Relaxed structures: In3Ga2P2Sb3

Biaxial strain was applied to In3Ga2P2Sb3 in the (010) plane. Positive strain is tensile. Indices refer to the conventional cell of the ordered crystal (C2). The atoms and the rest of the lattice relaxed, so that the only stress is the imposed one.

In3Ga2P2Sb3 (C2), relaxed in r2SCAN+D3(BJ):
{"group": "C2", "cell": {"a": 13.58, "b": 6.101, "c": 9.558, "beta": 134.7}, "sites": [["Ga", "4c", 0.2071, 0.9243, 0.2969], ["In", "2b", 0, 0.8559, 0.5], ["In", "4c", 0.1141, 0.3967, 0.9128], ["P", "4c", 0.204, 0.6348, 0.8012], ["Sb", "2a", 0, 0.6811, 0], ["Sb", "4c", 0.109, 0.1507, 0.4114]]}

In3Ga2P2Sb3 (C2), relaxed in HISS:
{"group": "C2", "cell": {"a": 13.554, "b": 6.089, "c": 9.545, "beta": 134.73}, "sites": [["Ga", "4c", 0.207, 0.9235, 0.2966], ["In", "2b", 0, 0.857, 0.5], ["In", "4c", 0.1142, 0.3969, 0.9125], ["P", "4c", 0.2037, 0.6357, 0.8011], ["Sb", "2a", 0, 0.6794, 0], ["Sb", "4c", 0.1085, 0.1507, 0.4106]]}

In3Ga2P2Sb3 (C2), -1.6% biaxial strain in the (010) plane, relaxed in r2SCAN:
{"group": "C2", "cell": {"a": 13.43, "b": 6.226, "c": 9.454, "beta": 134.71}, "sites": [["Ga", "4c", 0.2074, 0.9244, 0.2975], ["In", "2b", 0, 0.8557, 0.5], ["In", "4c", 0.114, 0.3967, 0.9135], ["P", "4c", 0.2041, 0.6345, 0.8016], ["Sb", "2a", 0, 0.6817, 0], ["Sb", "4c", 0.1089, 0.1507, 0.4118]]}

In3Ga2P2Sb3 (C2), -1.6% biaxial strain in the (010) plane, relaxed in PBEsol:
{"group": "C2", "cell": {"a": 13.366, "b": 6.201, "c": 9.408, "beta": 134.71}, "sites": [["Ga", "4c", 0.2076, 0.925, 0.2976], ["In", "2b", 0, 0.8547, 0.5], ["In", "4c", 0.114, 0.3966, 0.9136], ["P", "4c", 0.204, 0.6348, 0.8022], ["Sb", "2a", 0, 0.6816, 0], ["Sb", "4c", 0.1088, 0.1505, 0.4122]]}

In3Ga2P2Sb3 (C2), -1.6% biaxial strain in the (010) plane, relaxed in r2SCAN+D3(BJ):
{"group": "C2", "cell": {"a": 13.363, "b": 6.198, "c": 9.405, "beta": 134.7}, "sites": [["Ga", "4c", 0.2075, 0.9246, 0.2977], ["In", "2b", 0, 0.8554, 0.5], ["In", "4c", 0.1141, 0.3967, 0.9138], ["P", "4c", 0.2041, 0.6344, 0.8018], ["Sb", "2a", 0, 0.682, 0], ["Sb", "4c", 0.1089, 0.1507, 0.412]]}

In3Ga2P2Sb3 (C2), -1.6% biaxial strain in the (010) plane, relaxed in HISS:
{"group": "C2", "cell": {"a": 13.338, "b": 6.18, "c": 9.392, "beta": 134.73}, "sites": [["Ga", "4c", 0.2073, 0.9238, 0.2974], ["In", "2b", 0, 0.8566, 0.5], ["In", "4c", 0.1142, 0.3969, 0.9134], ["P", "4c", 0.2038, 0.6353, 0.8015], ["Sb", "2a", 0, 0.6801, 0], ["Sb", "4c", 0.1084, 0.1506, 0.411]]}

In3Ga2P2Sb3 (C2), -0.8% biaxial strain in the (010) plane, relaxed in r2SCAN:
{"group": "C2", "cell": {"a": 13.54, "b": 6.179, "c": 9.531, "beta": 134.71}, "sites": [["Ga", "4c", 0.2072, 0.9243, 0.297], ["In", "2b", 0, 0.856, 0.5], ["In", "4c", 0.114, 0.3967, 0.913], ["P", "4c", 0.204, 0.6347, 0.8014], ["Sb", "2a", 0, 0.6813, 0], ["Sb", "4c", 0.109, 0.1507, 0.4116]]}

In3Ga2P2Sb3 (C2), -0.8% biaxial strain in the (010) plane, relaxed in PBEsol:
{"group": "C2", "cell": {"a": 13.475, "b": 6.152, "c": 9.484, "beta": 134.71}, "sites": [["Ga", "4c", 0.2074, 0.9248, 0.2971], ["In", "2b", 0, 0.855, 0.5], ["In", "4c", 0.1141, 0.3966, 0.9132], ["P", "4c", 0.2039, 0.635, 0.8019], ["Sb", "2a", 0, 0.6811, 0], ["Sb", "4c", 0.1089, 0.1505, 0.4119]]}

In3Ga2P2Sb3 (C2), -0.8% biaxial strain in the (010) plane, relaxed in r2SCAN+D3(BJ):
{"group": "C2", "cell": {"a": 13.471, "b": 6.15, "c": 9.482, "beta": 134.7}, "sites": [["Ga", "4c", 0.2073, 0.9244, 0.2973], ["In", "2b", 0, 0.8557, 0.5], ["In", "4c", 0.1141, 0.3967, 0.9133], ["P", "4c", 0.204, 0.6346, 0.8015], ["Sb", "2a", 0, 0.6816, 0], ["Sb", "4c", 0.109, 0.1507, 0.4117]]}

In3Ga2P2Sb3 (C2), -0.8% biaxial strain in the (010) plane, relaxed in HISS:
{"group": "C2", "cell": {"a": 13.446, "b": 6.134, "c": 9.469, "beta": 134.73}, "sites": [["Ga", "4c", 0.2071, 0.9236, 0.297], ["In", "2b", 0, 0.8568, 0.5], ["In", "4c", 0.1142, 0.3969, 0.9129], ["P", "4c", 0.2037, 0.6355, 0.8013], ["Sb", "2a", 0, 0.6797, 0], ["Sb", "4c", 0.1085, 0.1506, 0.4108]]}

In3Ga2P2Sb3 (C2), +0.8% biaxial strain in the (010) plane, relaxed in r2SCAN:
{"group": "C2", "cell": {"a": 13.758, "b": 6.083, "c": 9.685, "beta": 134.71}, "sites": [["Ga", "4c", 0.2069, 0.924, 0.2963], ["In", "2b", 0, 0.8564, 0.5], ["In", "4c", 0.1141, 0.3967, 0.9122], ["P", "4c", 0.2039, 0.6351, 0.8009], ["Sb", "2a", 0, 0.6805, 0], ["Sb", "4c", 0.1091, 0.1508, 0.411]]}

In3Ga2P2Sb3 (C2), +0.8% biaxial strain in the (010) plane, relaxed in PBEsol:
{"group": "C2", "cell": {"a": 13.692, "b": 6.052, "c": 9.637, "beta": 134.71}, "sites": [["Ga", "4c", 0.2071, 0.9244, 0.2963], ["In", "2b", 0, 0.8557, 0.5], ["In", "4c", 0.1142, 0.3965, 0.9124], ["P", "4c", 0.2038, 0.6355, 0.8013], ["Sb", "2a", 0, 0.6802, 0], ["Sb", "4c", 0.109, 0.1506, 0.4112]]}

In3Ga2P2Sb3 (C2), +0.8% biaxial strain in the (010) plane, relaxed in r2SCAN+D3(BJ):
{"group": "C2", "cell": {"a": 13.689, "b": 6.052, "c": 9.634, "beta": 134.7}, "sites": [["Ga", "4c", 0.2069, 0.9241, 0.2964], ["In", "2b", 0, 0.8561, 0.5], ["In", "4c", 0.1141, 0.3967, 0.9124], ["P", "4c", 0.204, 0.635, 0.801], ["Sb", "2a", 0, 0.6807, 0], ["Sb", "4c", 0.1091, 0.1508, 0.4112]]}

In3Ga2P2Sb3 (C2), +0.8% biaxial strain in the (010) plane, relaxed in HISS:
{"group": "C2", "cell": {"a": 13.663, "b": 6.042, "c": 9.621, "beta": 134.73}, "sites": [["Ga", "4c", 0.2068, 0.9234, 0.2962], ["In", "2b", 0, 0.8572, 0.5], ["In", "4c", 0.1142, 0.3969, 0.9121], ["P", "4c", 0.2036, 0.6359, 0.8009], ["Sb", "2a", 0, 0.679, 0], ["Sb", "4c", 0.1086, 0.1507, 0.4103]]}

In3Ga2P2Sb3 (C2), +1.6% biaxial strain in the (010) plane, relaxed in r2SCAN:
{"group": "C2", "cell": {"a": 13.867, "b": 6.034, "c": 9.761, "beta": 134.71}, "sites": [["Ga", "4c", 0.2067, 0.9239, 0.2959], ["In", "2b", 0, 0.8567, 0.5], ["In", "4c", 0.1141, 0.3966, 0.9118], ["P", "4c", 0.2039, 0.6353, 0.8007], ["Sb", "2a", 0, 0.6801, 0], ["Sb", "4c", 0.1092, 0.1508, 0.4108]]}

In3Ga2P2Sb3 (C2), +1.6% biaxial strain in the (010) plane, relaxed in PBEsol:
{"group": "C2", "cell": {"a": 13.801, "b": 6.002, "c": 9.714, "beta": 134.71}, "sites": [["Ga", "4c", 0.207, 0.9242, 0.2959], ["In", "2b", 0, 0.856, 0.5], ["In", "4c", 0.1142, 0.3965, 0.912], ["P", "4c", 0.2037, 0.6358, 0.801], ["Sb", "2a", 0, 0.6798, 0], ["Sb", "4c", 0.1091, 0.1506, 0.4109]]}

In3Ga2P2Sb3 (C2), +1.6% biaxial strain in the (010) plane, relaxed in r2SCAN+D3(BJ):
{"group": "C2", "cell": {"a": 13.797, "b": 6.002, "c": 9.711, "beta": 134.7}, "sites": [["Ga", "4c", 0.2068, 0.924, 0.296], ["In", "2b", 0, 0.8563, 0.5], ["In", "4c", 0.1141, 0.3966, 0.912], ["P", "4c", 0.2039, 0.6353, 0.8008], ["Sb", "2a", 0, 0.6803, 0], ["Sb", "4c", 0.1092, 0.1508, 0.4109]]}

In3Ga2P2Sb3 (C2), +1.6% biaxial strain in the (010) plane, relaxed in HISS:
{"group": "C2", "cell": {"a": 13.772, "b": 5.995, "c": 9.698, "beta": 134.73}, "sites": [["Ga", "4c", 0.2067, 0.9233, 0.2959], ["In", "2b", 0, 0.8574, 0.5], ["In", "4c", 0.1142, 0.3968, 0.9118], ["P", "4c", 0.2036, 0.6361, 0.8007], ["Sb", "2a", 0, 0.6787, 0], ["Sb", "4c", 0.1086, 0.1507, 0.4101]]}

In3Ga2P2Sb3 (C2), +1.6% biaxial strain in the (010) plane, other dimensions held, relaxed in r2SCAN:
{"group": "C2", "cell": {"a": 13.867, "b": 6.131, "c": 9.761, "beta": 134.71}, "sites": [["Ga", "4c", 0.2068, 0.9238, 0.296], ["In", "2b", 0, 0.857, 0.5], ["In", "4c", 0.114, 0.3967, 0.9118], ["P", "4c", 0.2039, 0.6353, 0.8007], ["Sb", "2a", 0, 0.6801, 0], ["Sb", "4c", 0.1091, 0.1507, 0.4108]]}

In3Ga2P2Sb3 (C2), +1.6% biaxial strain in the (010) plane, other dimensions held, relaxed in PBEsol:
{"group": "C2", "cell": {"a": 13.801, "b": 6.102, "c": 9.714, "beta": 134.71}, "sites": [["Ga", "4c", 0.207, 0.9242, 0.296], ["In", "2b", 0, 0.8564, 0.5], ["In", "4c", 0.1142, 0.3966, 0.9121], ["P", "4c", 0.2037, 0.6357, 0.8011], ["Sb", "2a", 0, 0.6797, 0], ["Sb", "4c", 0.109, 0.1505, 0.4109]]}

In3Ga2P2Sb3 (C2), +1.6% biaxial strain in the (010) plane, other dimensions held, relaxed in r2SCAN+D3(BJ):
{"group": "C2", "cell": {"a": 13.797, "b": 6.101, "c": 9.711, "beta": 134.7}, "sites": [["Ga", "4c", 0.2068, 0.9239, 0.2962], ["In", "2b", 0, 0.8567, 0.5], ["In", "4c", 0.1141, 0.3967, 0.9121], ["P", "4c", 0.2039, 0.6352, 0.8008], ["Sb", "2a", 0, 0.6803, 0], ["Sb", "4c", 0.1091, 0.1508, 0.4109]]}

In3Ga2P2Sb3 (C2), +1.6% biaxial strain in the (010) plane, other dimensions held, relaxed in HISS:
{"group": "C2", "cell": {"a": 13.772, "b": 6.089, "c": 9.698, "beta": 134.73}, "sites": [["Ga", "4c", 0.2067, 0.9232, 0.296], ["In", "2b", 0, 0.8577, 0.5], ["In", "4c", 0.1141, 0.3969, 0.9118], ["P", "4c", 0.2036, 0.6361, 0.8007], ["Sb", "2a", 0, 0.6787, 0], ["Sb", "4c", 0.1085, 0.1506, 0.4101]]}
